Relaxed structures: YIr2Si2

A uniaxial stress strained YIr2Si2 along [001]. Positive strain is tensile. The atoms and the rest of the lattice relaxed, so that the only stress is the imposed one.

YIr2Si2 (P4/nmm), relaxed in r2SCAN (VASP):
{"group": "P4/nmm", "origin": 2, "cell": {"a": 4.111, "c": 9.83}, "sites": [["Ir", "2a", 0.25, 0.75, 0], ["Ir", "2c", 0.25, 0.25, 0.3709], ["Si", "2b", 0.25, 0.75, 0.5], ["Si", "2c", 0.25, 0.25, 0.1304], ["Y", "2c", 0.25, 0.25, 0.7461]]}

YIr2Si2 (P4/nmm), -2.4% uniaxial strain along [001], relaxed in r2SCAN (VASP):
{"group": "P4/nmm", "origin": 2, "cell": {"a": 4.147, "c": 9.59}, "sites": [["Ir", "2a", 0.25, 0.75, 0], ["Ir", "2c", 0.25, 0.25, 0.3732], ["Si", "2b", 0.25, 0.75, 0.5], ["Si", "2c", 0.25, 0.25, 0.1306], ["Y", "2c", 0.25, 0.25, 0.7449]]}

YIr2Si2 (P4/nmm), -2.4% uniaxial strain along [001], relaxed in PBEsol (VASP):
{"group": "P4/nmm", "origin": 2, "cell": {"a": 4.127, "c": 9.554}, "sites": [["Ir", "2a", 0.25, 0.75, 0], ["Ir", "2c", 0.25, 0.25, 0.3735], ["Si", "2b", 0.25, 0.75, 0.5], ["Si", "2c", 0.25, 0.25, 0.1312], ["Y", "2c", 0.25, 0.25, 0.7455]]}

YIr2Si2 (P4/nmm), -1.2% uniaxial strain along [001], relaxed in r2SCAN (VASP):
{"group": "P4/nmm", "origin": 2, "cell": {"a": 4.129, "c": 9.708}, "sites": [["Ir", "2a", 0.25, 0.75, 0], ["Ir", "2c", 0.25, 0.25, 0.3721], ["Si", "2b", 0.25, 0.75, 0.5], ["Si", "2c", 0.25, 0.25, 0.1305], ["Y", "2c", 0.25, 0.25, 0.7454]]}

YIr2Si2 (P4/nmm), -1.2% uniaxial strain along [001], relaxed in PBEsol (VASP):
{"group": "P4/nmm", "origin": 2, "cell": {"a": 4.109, "c": 9.671}, "sites": [["Ir", "2a", 0.25, 0.75, 0], ["Ir", "2c", 0.25, 0.25, 0.3723], ["Si", "2b", 0.25, 0.75, 0.5], ["Si", "2c", 0.25, 0.25, 0.1311], ["Y", "2c", 0.25, 0.25, 0.7461]]}

YIr2Si2 (P4/nmm), +1.2% uniaxial strain along [001], relaxed in r2SCAN (VASP):
{"group": "P4/nmm", "origin": 2, "cell": {"a": 4.095, "c": 9.943}, "sites": [["Ir", "2a", 0.25, 0.75, 0], ["Ir", "2c", 0.25, 0.25, 0.37], ["Si", "2b", 0.25, 0.75, 0.5], ["Si", "2c", 0.25, 0.25, 0.1303], ["Y", "2c", 0.25, 0.25, 0.7468]]}

YIr2Si2 (P4/nmm), +1.2% uniaxial strain along [001], relaxed in PBEsol (VASP):
{"group": "P4/nmm", "origin": 2, "cell": {"a": 4.074, "c": 9.906}, "sites": [["Ir", "2a", 0.25, 0.75, 0], ["Ir", "2c", 0.25, 0.25, 0.3701], ["Si", "2b", 0.25, 0.75, 0.5], ["Si", "2c", 0.25, 0.25, 0.131], ["Y", "2c", 0.25, 0.25, 0.7474]]}

YIr2Si2 (P4/nmm), +2.4% uniaxial strain along [001], relaxed in r2SCAN (VASP):
{"group": "P4/nmm", "origin": 2, "cell": {"a": 4.079, "c": 10.061}, "sites": [["Ir", "2a", 0.25, 0.75, 0], ["Ir", "2c", 0.25, 0.25, 0.3691], ["Si", "2b", 0.25, 0.75, 0.5], ["Si", "2c", 0.25, 0.25, 0.1301], ["Y", "2c", 0.25, 0.25, 0.7476]]}

YIr2Si2 (P4/nmm), +2.4% uniaxial strain along [001], relaxed in PBEsol (VASP):
{"group": "P4/nmm", "origin": 2, "cell": {"a": 4.057, "c": 10.023}, "sites": [["Ir", "2a", 0.25, 0.75, 0], ["Ir", "2c", 0.25, 0.25, 0.3691], ["Si", "2b", 0.25, 0.75, 0.5], ["Si", "2c", 0.25, 0.25, 0.1309], ["Y", "2c", 0.25, 0.25, 0.7482]]}

YIr2Si2 (P4/nmm), +2.4% uniaxial strain along [001], other dimensions held, relaxed in r2SCAN (VASP):
{"group": "P4/nmm", "origin": 2, "cell": {"a": 4.112, "c": 10.061}, "sites": [["Ir", "2a", 0.25, 0.75, 0], ["Ir", "2c", 0.25, 0.25, 0.3699], ["Si", "2b", 0.25, 0.75, 0.5], ["Si", "2c", 0.25, 0.25, 0.1298], ["Y", "2c", 0.25, 0.25, 0.747]]}

YIr2Si2 (P4/nmm), +2.4% uniaxial strain along [001], other dimensions held, relaxed in PBEsol (VASP):
{"group": "P4/nmm", "origin": 2, "cell": {"a": 4.091, "c": 10.023}, "sites": [["Ir", "2a", 0.25, 0.75, 0], ["Ir", "2c", 0.25, 0.25, 0.3699], ["Si", "2b", 0.25, 0.75, 0.5], ["Si", "2c", 0.25, 0.25, 0.1306], ["Y", "2c", 0.25, 0.25, 0.7477]]}
